Relaxed structures: ScVCl6

In ScVCl6, every Cl atom was replaced by F, Br or I. Each began in the structure of ScVCl6, and the atoms and the lattice relaxed within its symmetry.

ScVBr6 (P-31m), held on the lattice of ScVCl6, spin-polarized, relaxed in PBE+D3(BJ):
{"group": "P-31m", "cell": {"a": 6.182, "c": 6.072}, "sites": [["Br", "6k", 0, 0.3328, 0.2623], ["Sc", "1a", 0, 0, 0], ["V", "1b", 0, 0, 0.5]]}
